Relaxed structures: VWN2

Hydrostatic pressure was applied to VWN2. The atoms and the lattice relaxed at each pressure.

VWN2 (R-3m), unstable to distortion according to a learned potential, relaxed in PBE (GPAW) (doubtful):
{"group": "R-3m", "cell": {"a": 2.857, "c": 16.208}, "sites": [["N", "6c", 0, 0, 0.2545], ["V", "3a", 0, 0, 0], ["W", "3b", 0, 0, 0.5]]}

VWN2 (R-3m), at 5 GPa, relaxed in PBE (GPAW) (doubtful):
{"group": "R-3m", "cell": {"a": 2.841, "c": 16.148}, "sites": [["N", "6c", 0, 0, 0.2547], ["V", "3a", 0, 0, 0], ["W", "3b", 0, 0, 0.5]]}

VWN2 (R-3m), at 10 GPa, relaxed in PBE (GPAW) (doubtful):
{"group": "R-3m", "cell": {"a": 2.825, "c": 16.111}, "sites": [["N", "6c", 0, 0, 0.2548], ["V", "3a", 0, 0, 0], ["W", "3b", 0, 0, 0.5]]}

VWN2 (R-3m), at 20 GPa, relaxed in PBE (GPAW) (doubtful):
{"group": "R-3m", "cell": {"a": 2.8, "c": 16.005}, "sites": [["N", "6c", 0, 0, 0.255], ["V", "3a", 0, 0, 0], ["W", "3b", 0, 0, 0.5]]}
